Relaxed structures: Cu2NCl

In Cu2NCl, every Cl atom was replaced by F, Br or I. Each began in the structure of Cu2NCl, and the atoms and the lattice relaxed within its symmetry.

Cu2NBr (C2), held on the lattice of Cu2NCl, relaxed in LDA (Quantum ESPRESSO):
{"group": "C2", "cell": {"a": 4.291, "b": 4.293, "c": 5.885, "beta": 94.91}, "sites": [["Br", "2b", 0, 0.5406, 0.5], ["Cu", "4c", 0.2463, 0.7455, 0.1787], ["N", "2a", 0, 0.4683, 0]]}
